Monoclinic AuCrS2 from first principles

This crystal was built from AuCoS2 (P2/c) by replacing Co by Cr.

Structure relaxed by PBEsol in our DFT code. Relaxed separately: the hybrid HSE06 (our DFT code) and the machine-learned potential PET-OMat-S.

Computing times, on virtual CPUs of a shared AMD EPYC server
Method | k-points | One run
PBEsol (our DFT code) | 5×11×6 | 2.1 min on 1 CPU
r2SCAN (our DFT code) | 5×11×6 | 81 s on 1 CPU
HSE06 (our DFT code) | 5×10×6 | 2.2 min on 12 CPUs
HSE06 (VASP) | 3×6×4 | not given
PET-OMat-S | n/a | under 1 s on 1 CPU
PBEsol+DMFT (w2dynamics) | 10×6×6 | not given
One run is the wall time to compute the 8-atom cell from scratch, at fixed geometry with those k-points, plus any analysis of its bands, orbitals and charges, which differs between methods. DMFT's k-points and times are for primitive cells, which can have fewer atoms, and one run covers its bands and all the iterations of its loop.

The formation energy's elemental references include the S8 molecule. Bulk AuCrS2 was computed with parallel spins. At its relaxed geometry under PBEsol, the lower of two antiparallel starts ends about 15 meV per magnetic atom lower, so the moment, gap and stability given are not the ground state's.

data_AuCrS2
_symmetry_space_group_name_H-M 'P2/c'
_symmetry_Int_Tables_number 13
_cell_length_a 6.911
_cell_length_b 3.482
_cell_length_c 6.028
_cell_angle_alpha 90
_cell_angle_beta 98.94
_cell_angle_gamma 90
loop_
_atom_site_label
_atom_site_fract_x
_atom_site_fract_y
_atom_site_fract_z
S1 0.1835 0.7386 0.4509
Cr1 0 0.2517 0.25
Au1 0.5 0.5 0

Cr has 6 S at 2.34 to 2.41 Å.

Property | Method and value
Band gap (eV) | PBEsol gives 0.00, HSE06 gives 1.38
Formation energy (eV/atom) | PBEsol gives −0.462, HSE06 gives −0.706, PET-OMat-S gives −0.480
Spin moment per atom (μB) | PBEsol gives 0.75, HSE06 gives 0.75
Volume per atom (Å³) | PBEsol gives 17.91, HSE06 gives 18.91, PET-OMat-S gives 18.90
Bulk modulus (GPa) | PBEsol gives 91, PET-OMat-S gives 79
Harmonic-mean electron mass (m_e) | HSE06 gives 0.313

It has no band gap in PBEsol. Dynamical mean-field theory (PBEsol+DMFT in w2dynamics; U = 4.5 eV and J = 0.7 eV on Cr d; a static U of 3 eV on S p) describes the paramagnet at 600 K. Such results depend on U and J, and a gap is typically 0.6 eV off. The paramagnet is an insulator, whose states are 8% Cr d just below the gap and 68% just above. It has a gap of about 0.6 eV and unscreened d moments of up to 3.1 μB.

A sample of this composition has been made, with a cell that fits R-3m (Kanematsu et al., 2021).

At 0 K, PBEsol finds no imaginary vibration at the zone centre.